Relaxed structures from a DFT study of interstitial Ar in Ta3N5 (Cmcm)

They can include metastable forms and reference structures, such as a clean host or a free molecule. Learned potentials proposed many of the starting structures, and made any amorphous part.

A periodic cell (ArN50Ta30), relaxed in r2SCAN:
81
Lattice="0 -10.2616 0 0 0 10.2984 -9.6807 -5.1308 0" pbc="T T T"
Ta -7.77 -11.643 0.556
Ta -3.843 -11.637 0.564
Ta -9.679 -6.489 0.572
Ta -5.807 -6.525 0.62
Ta -1.931 -6.487 0.574
N -5.811 -12.246 0.693
N -7.76 -7.101 0.735
N -3.858 -7.096 0.736
N -0.008 -7.116 0.724
N -1.93 -1.982 0.726
N -7.984 -9.771 1.149
N -3.633 -9.764 1.15
N -9.67 -14.908 1.199
N -5.815 -4.654 1.201
N -1.956 -4.644 1.198
Ta -9.673 -13.38 2.544
N -7.744 -12.687 2.544
Ta -7.842 -8.234 2.544
Ta -3.794 -8.221 2.542
N -5.811 -7.483 2.542
N -1.918 -7.531 2.546
Ta -5.826 -3.138 2.543
Ta -1.972 -3.115 2.545
N -3.888 -2.419 2.542
N -0.026 -2.412 2.545
Ar -5.807 -10.198 2.556
N -9.668 -14.91 3.895
N -7.994 -9.773 3.944
N -3.618 -9.767 3.943
N -5.808 -4.653 3.892
N -1.947 -4.646 3.893
N -5.813 -12.248 4.395
N -7.762 -7.104 4.354
N -3.86 -7.099 4.352
N -0.009 -7.12 4.367
N -1.933 -1.986 4.364
Ta -7.771 -11.641 4.538
Ta -3.848 -11.635 4.534
Ta -5.81 -6.522 4.473
Ta -1.934 -6.487 4.521
Ta -0.002 -1.359 4.522
Ta -7.758 -8.896 5.744
Ta -3.856 -8.897 5.744
Ta -0.003 -8.886 5.741
Ta -5.806 -3.769 5.731
Ta -1.931 -3.755 5.741
N -7.742 -13.425 5.882
N -5.803 -8.309 5.85
N -1.921 -8.276 5.905
N -3.865 -3.159 5.879
N -0.006 -3.148 5.905
N -5.806 -5.627 6.337
N -1.923 -5.605 6.349
N -0.016 -0.476 6.348
N -7.696 -10.747 6.36
N -3.925 -10.746 6.358
N -9.662 -12.955 7.696
N -5.8 -12.993 7.696
Ta -7.715 -12.289 7.696
Ta -3.874 -12.288 7.697
N -7.735 -7.819 7.694
N -3.865 -7.818 7.695
Ta -9.67 -7.152 7.697
Ta -5.794 -7.138 7.693
Ta -1.915 -7.15 7.697
N -1.94 -2.693 7.695
N -7.702 -10.748 9.026
N -3.906 -10.747 9.028
N -5.799 -5.629 9.05
N -1.912 -5.604 9.04
N -0.014 -0.475 9.039
N -7.744 -13.425 9.512
N -5.804 -8.314 9.544
N -1.922 -8.276 9.491
N -3.867 -3.16 9.514
N -0.006 -3.147 9.491
Ta -7.757 -8.9 9.645
Ta -3.859 -8.898 9.642
Ta -0.006 -8.888 9.646
Ta -1.932 -3.755 9.645
Ta -5.809 -3.77 9.656

A periodic cell (ArN100Ta60), relaxed in r2SCAN:
161
Lattice="5.8084 -5.1308 10.2984 5.8084 -5.1308 -10.2984 13.553 5.1308 0" pbc="T T T"
Ta 15.483 -1.372 -9.679
N 13.55 -1.974 -9.536
N 5.797 -4.647 -9.075
Ta 9.675 -3.121 -7.724
Ta 13.539 -3.119 -7.724
N 11.611 -2.438 -7.724
N 15.481 -2.44 -7.724
N 9.679 -4.654 -6.375
N 13.554 -4.651 -6.373
N 5.799 -4.648 -6.373
N 15.484 0.477 -6.375
N 9.679 -1.975 -5.911
N 13.549 -1.974 -5.912
N 17.418 -1.976 -5.912
N 21.282 -1.974 -5.918
Ta 9.679 -6.521 -5.802
Ta 7.747 -1.377 -5.77
Ta 11.612 -1.376 -5.763
Ta 15.482 -1.372 -5.768
Ta 19.348 -1.362 -5.753
Ta 5.81 -3.762 -4.528
Ta 9.683 -3.779 -4.534
Ta 13.553 -3.764 -4.53
Ta 17.422 -3.768 -4.533
Ta 15.5 1.361 -4.525
N 3.876 -3.167 -4.378
N 7.747 -3.17 -4.39
N 11.617 -3.173 -4.392
N 15.489 -3.165 -4.392
N 19.345 -3.149 -4.377
N 13.563 1.965 -4.382
N 9.682 -5.628 -3.932
N 13.563 -5.611 -3.915
N 7.742 -0.492 -3.928
N 11.617 -0.49 -3.928
N 15.491 -0.492 -3.927
N 19.364 -0.481 -3.919
N 11.621 -7.832 -2.577
Ta 9.686 -7.157 -2.596
Ta 13.563 -7.157 -2.567
N 5.813 -2.702 -2.572
N 9.687 -2.707 -2.582
N 13.552 -2.706 -2.578
N 17.421 -2.718 -2.57
N 21.299 -2.703 -2.58
Ta 3.877 -2.026 -2.553
Ta 7.755 -2.026 -2.582
Ta 11.619 -2.021 -2.583
Ta 15.493 -2.028 -2.582
Ta 19.36 -2.027 -2.577
N 11.613 2.413 -2.579
N 15.491 2.429 -2.569
Ta 13.552 3.103 -2.571
N 9.679 -5.623 -1.232
N 13.552 -5.622 -1.221
N 17.426 -5.621 -1.221
N 21.3 -5.622 -1.223
N 3.875 -0.496 -1.217
N 7.755 -0.48 -1.234
N 11.621 -0.488 -1.225
N 15.528 -0.488 -1.242
N 19.32 -0.487 -1.239
N 9.684 -8.298 -0.771
N 13.555 -8.3 -0.759
N 11.614 -3.167 -0.767
N 15.477 -3.165 -0.765
N 19.371 -3.165 -0.766
N 7.761 -3.149 -0.777
N 9.68 1.966 -0.757
N 13.536 1.981 -0.772
N 3.873 -3.182 -0.725
Ta 11.617 -8.892 -0.622
Ta 5.83 -3.77 -0.62
Ta 9.684 -3.772 -0.626
Ta 13.544 -3.772 -0.622
Ta 17.424 -3.753 -0.618
Ta 21.308 -3.77 -0.625
Ta 7.743 1.368 -0.62
Ta 11.613 1.363 -0.617
Ta 15.47 1.361 -0.62
Ta 9.687 -6.505 0.611
Ta 13.557 -6.508 0.622
Ta 17.421 -6.506 0.615
Ta 7.757 -1.364 0.6
Ta 11.613 -1.373 0.613
Ta 15.455 -1.384 0.586
Ta 19.395 -1.382 0.59
Ta 13.54 3.769 0.604
N 17.425 -2 0.711
N 21.308 -1.995 0.75
Ta 3.872 -1.39 0.653
N 11.616 -7.105 0.759
N 15.488 -7.106 0.762
N 5.824 -1.972 0.768
N 9.688 -1.977 0.761
N 13.542 -1.996 0.753
N 11.61 3.155 0.762
N 15.474 3.158 0.769
N 9.685 -4.654 1.223
N 13.555 -4.657 1.228
N 17.421 -4.656 1.23
N 21.292 -4.654 1.226
N 6.059 -4.642 1.181
N 3.87 0.477 1.226
N 7.745 0.48 1.224
N 11.61 0.477 1.228
N 15.237 0.488 1.179
Ta 11.607 -8.247 2.574
N 9.674 -7.563 2.575
N 13.549 -7.57 2.575
Ta 5.895 -3.093 2.574
Ta 9.701 -3.122 2.574
Ta 13.56 -3.125 2.575
Ta 17.421 -3.139 2.574
Ta 21.29 -3.12 2.575
N 3.873 -2.367 2.574
N 7.77 -2.4 2.575
N 11.623 -2.441 2.575
N 15.495 -2.421 2.575
N 19.354 -2.419 2.574
Ar 17.422 0.021 2.58
Ta 11.591 2.013 2.574
Ta 15.398 2.036 2.574
N 13.528 2.731 2.574
N 9.686 -4.654 3.926
N 13.556 -4.657 3.922
N 17.422 -4.657 3.919
N 11.611 0.477 3.921
N 6.061 -4.642 3.969
N 15.234 0.487 3.97
N 11.615 -7.105 4.39
N 5.824 -1.973 4.381
N 9.687 -1.978 4.389
N 13.541 -1.997 4.397
N 17.424 -2.002 4.439
N 21.307 -1.996 4.4
Ta 9.686 -6.505 4.539
Ta 7.756 -1.364 4.55
Ta 11.611 -1.372 4.537
Ta 15.454 -1.383 4.564
Ta 19.394 -1.382 4.562
Ta 5.831 -3.77 5.768
Ta 9.685 -3.772 5.774
Ta 13.545 -3.772 5.771
Ta 17.425 -3.753 5.766
Ta 15.471 1.361 5.768
N 3.874 -3.181 5.875
N 11.615 -3.167 5.917
N 15.478 -3.166 5.915
N 7.762 -3.149 5.927
N 9.678 -5.623 6.382
N 11.62 -0.488 6.375
N 15.529 -0.489 6.391
N 19.319 -0.487 6.388
N 9.687 -2.707 7.731
N 13.552 -2.705 7.728
Ta 11.619 -2.021 7.733
Ta 15.493 -2.028 7.732
N 19.365 -0.481 9.069
N 11.616 -3.172 9.542
Ta 9.682 -3.778 9.683

A periodic cell (ArN50Ta30), relaxed in HSE06:
81
Lattice="0 -10.2616 0 0 0 10.2984 -9.6807 -5.1308 0" pbc="T T T"
Ta -7.77 -11.647 0.554
Ta -3.84 -11.644 0.559
Ta -9.679 -6.493 0.571
Ta -5.806 -6.523 0.619
Ta -1.929 -6.49 0.571
N -5.81 -12.258 0.695
N -7.76 -7.108 0.74
N -3.856 -7.105 0.742
N -0.006 -7.126 0.726
N -1.93 -1.993 0.729
N -7.98 -9.773 1.141
N -3.639 -9.768 1.142
N -9.672 -14.91 1.189
N -5.815 -4.654 1.193
N -1.954 -4.647 1.19
Ta -9.67 -13.387 2.543
N -7.741 -12.694 2.544
Ta -7.846 -8.234 2.543
Ta -3.788 -8.224 2.542
N -5.808 -7.49 2.543
N -1.915 -7.536 2.544
Ta -5.823 -3.144 2.543
Ta -1.968 -3.123 2.545
N -3.882 -2.426 2.543
N -0.023 -2.415 2.544
Ar -5.809 -10.227 2.555
N -9.669 -14.911 3.902
N -5.807 -4.654 3.899
N -1.945 -4.649 3.904
N -7.987 -9.775 3.951
N -3.626 -9.77 3.95
N -7.76 -7.112 4.348
N -3.859 -7.108 4.347
N -5.811 -12.262 4.396
N -0.007 -7.13 4.364
N -1.931 -1.995 4.362
Ta -7.773 -11.646 4.542
Ta -3.844 -11.642 4.539
Ta -5.808 -6.523 4.475
Ta -1.932 -6.492 4.523
Ta -0.001 -1.361 4.524
Ta -7.76 -8.892 5.739
Ta -3.855 -8.893 5.74
Ta -0.004 -8.884 5.739
Ta -5.808 -3.766 5.731
Ta -1.933 -3.751 5.741
N -7.745 -13.416 5.888
N -5.804 -8.3 5.851
N -1.921 -8.268 5.91
N -3.866 -3.151 5.887
N -0.007 -3.138 5.91
N -5.807 -5.625 6.33
N -1.923 -5.602 6.339
N -0.014 -0.474 6.34
N -7.699 -10.745 6.352
N -3.921 -10.745 6.351
N -5.804 -12.984 7.697
N -9.667 -12.949 7.696
Ta -7.72 -12.281 7.696
Ta -3.874 -12.281 7.699
N -7.737 -7.815 7.695
N -3.871 -7.815 7.696
Ta -9.671 -7.144 7.697
Ta -5.796 -7.129 7.693
Ta -1.919 -7.143 7.696
N -1.942 -2.687 7.697
N -7.701 -10.744 9.037
N -3.907 -10.744 9.038
N -1.913 -5.602 9.048
N -0.012 -0.472 9.049
N -5.8 -5.624 9.055
N -7.745 -13.415 9.506
N -5.806 -8.3 9.54
N -1.924 -8.266 9.483
N -3.867 -3.151 9.507
N -0.008 -3.137 9.484
Ta -7.76 -8.893 9.648
Ta -3.86 -8.892 9.645
Ta -0.007 -8.882 9.646
Ta -1.934 -3.752 9.646
Ta -5.81 -3.766 9.657

A periodic cell (ArN50Ta30), relaxed in DD-RSH-CAM:
81
Lattice="0 -10.2616 0 0 0 10.2984 -9.6807 -5.1308 0" pbc="T T T"
Ta -7.77 -11.648 0.555
Ta -3.839 -11.644 0.561
Ta -9.679 -6.494 0.572
Ta -5.805 -6.524 0.62
Ta -1.929 -6.49 0.573
N -5.81 -12.258 0.696
N -7.76 -7.109 0.742
N -3.856 -7.106 0.743
N -0.006 -7.127 0.728
N -1.93 -1.994 0.73
N -7.978 -9.774 1.141
N -3.641 -9.769 1.141
N -9.672 -14.911 1.188
N -5.815 -4.655 1.192
N -1.954 -4.648 1.189
Ta -9.671 -13.39 2.543
N -7.742 -12.697 2.544
Ta -7.847 -8.237 2.543
Ta -3.788 -8.226 2.542
N -5.808 -7.492 2.543
N -1.915 -7.538 2.544
Ta -5.823 -3.147 2.543
Ta -1.969 -3.126 2.545
N -3.882 -2.429 2.543
N -0.023 -2.417 2.544
Ar -5.808 -10.229 2.555
N -9.669 -14.912 3.903
N -5.807 -4.656 3.9
N -1.945 -4.65 3.904
N -7.985 -9.776 3.951
N -3.627 -9.771 3.951
N -7.76 -7.113 4.346
N -3.859 -7.109 4.345
N -5.811 -12.263 4.394
N -0.007 -7.131 4.363
N -1.931 -1.997 4.36
Ta -7.773 -11.646 4.54
Ta -3.843 -11.642 4.538
Ta -5.807 -6.523 4.474
Ta -1.932 -6.492 4.521
Ta 0 -1.361 4.523
Ta -7.76 -8.892 5.74
Ta -3.856 -8.893 5.741
Ta -0.004 -8.883 5.74
Ta -5.808 -3.765 5.731
Ta -1.933 -3.75 5.742
N -7.745 -13.414 5.89
N -5.804 -8.299 5.853
N -1.921 -8.267 5.911
N -3.866 -3.149 5.888
N -0.007 -3.137 5.911
N -3.922 -10.744 6.35
N -5.807 -5.623 6.33
N -1.924 -5.601 6.338
N -0.014 -0.473 6.339
N -7.698 -10.744 6.351
N -5.804 -12.982 7.697
N -9.667 -12.947 7.696
Ta -7.719 -12.278 7.696
Ta -3.873 -12.278 7.699
N -7.737 -7.813 7.695
N -3.871 -7.813 7.696
Ta -9.671 -7.142 7.697
Ta -5.796 -7.125 7.693
Ta -1.919 -7.141 7.696
N -1.942 -2.685 7.697
N -7.7 -10.744 9.037
N -3.908 -10.743 9.038
N -1.914 -5.601 9.048
N -0.012 -0.471 9.05
N -5.8 -5.623 9.056
N -7.746 -13.413 9.505
N -5.806 -8.298 9.539
N -1.924 -8.265 9.482
N -3.866 -3.15 9.506
N -0.008 -3.136 9.483
Ta -7.76 -8.893 9.647
Ta -3.86 -8.892 9.644
Ta -0.008 -8.881 9.645
Ta -1.934 -3.751 9.645
Ta -5.811 -3.765 9.656
